PdCu2Al (F-43m)

The starting structure is a calculated one from the Open Quantum Materials Database.

The geometry is from r2SCAN (VASP, 500 eV cutoff) under symmetry constraints. Values from PBEsol (GPAW) and the machine-learned potential PET-MAD-S 1.6 follow a separate relaxation.

Computing times, on virtual CPUs of a shared Intel Xeon server
Method | k-points | One run
r2SCAN (VASP) | 11×11×11 | not given
r2SCAN (GPAW) | 11×11×11 | 3 min on 2 CPUs
PBEsol (GPAW) | 11×11×11 | 47 s on 2 CPUs
TM (VASP) | 11×11×11 | not given
PET-MAD-S 1.6 | n/a | under 1 s on 1 CPU
One run is the wall time to compute the 4-atom cell from scratch, at fixed geometry with those k-points, plus any analysis of its bands, orbitals and charges, which differs between methods.

The Fermi velocity is from interpolated bands, which at times puts it 10 to 20% too low. The density of states is a broadened average over interpolated bands, and can be 20% or more from the value at the Fermi level itself.

The crystal is cubic (F-43m). Its primitive cell in JSON:
{"lattice_angstrom": [[0.0, 2.9602, 2.9602], [2.9602, 0.0, 2.9602], [2.9602, 2.9602, 0.0]], "species": ["Al", "Cu", "Cu", "Pd"], "fractional": [[0.25, 0.25, 0.25], [0.0, 0.0, 0.0], [0.75, 0.75, 0.75], [0.5, 0.5, 0.5]]}

Formation energy (eV/atom): r2SCAN gives −0.397, PBEsol gives −0.391, PET-MAD-S 1.6 gives −0.383
Volume per atom (Å³): r2SCAN gives 12.97, PBEsol gives 12.91, PET-MAD-S 1.6 gives 12.93
Density of states at E_F (states/eV per atom): r2SCAN gives 0.31, PBEsol gives 0.32
Highest phonon at Γ (cm⁻¹): PBEsol gives 283, PET-MAD-S 1.6 gives 281
Mean Fermi velocity (10⁵ m/s): r2SCAN gives 11.0, PBEsol gives 10.5

It has no band gap in r2SCAN, and the states at the Fermi level are mainly Cu d and Pd d.

At 0 K, PBEsol finds almost no stiffness against one strain.